Relaxed structures: YSb

The outermost plane of Y on both faces of a (001) film of YSb was replaced by Sc, La or Lu. The film has 6 atoms in its cell. They relaxed, at the in-plane lattice that an earlier step gave it.

A (001) film of YSb, about 9 Å thick, relaxed in PBE (VASP):
6
Lattice="4.3873 0 0 0 4.3873 0 0 0 19.2045" pbc="T T F"
Sb 2.194 2.194 6.403
Y 0 0 6.609
Sb 0 0 9.602
Y 2.194 2.194 9.602
Y 0 0 12.595
Sb 2.194 2.194 12.802

A (001) film of YSb, about 9 Å thick, with Sc for the outermost Y, relaxed in PBE (VASP):
6
Lattice="4.3873 0 0 0 4.3873 0 0 0 19.3968" pbc="T T F"
Sb 2.194 2.194 6.574
Sc 0 0 6.848
Sb 0 0 9.698
Y 2.194 2.194 9.698
Sc 0 0 12.549
Sb 2.194 2.194 12.823

A (001) film of YSb, about 9 Å thick, with La for the outermost Y, relaxed in PBE (VASP):
6
Lattice="4.3873 0 0 0 4.3873 0 0 0 19.3968" pbc="T T F"
Sb 2.194 2.194 6.478
La 0 0 6.554
Sb 0 0 9.698
Y 2.194 2.194 9.698
La 0 0 12.843
Sb 2.194 2.194 12.918

A (001) film of YSb, about 9 Å thick, with Lu for the outermost Y, relaxed in PBE (VASP):
6
Lattice="4.3873 0 0 0 4.3873 0 0 0 19.3968" pbc="T T F"
Sb 2.194 2.194 6.51
Lu 0 0 6.753
Sb 0 0 9.698
Y 2.194 2.194 9.698
Lu 0 0 12.644
Sb 2.194 2.194 12.887
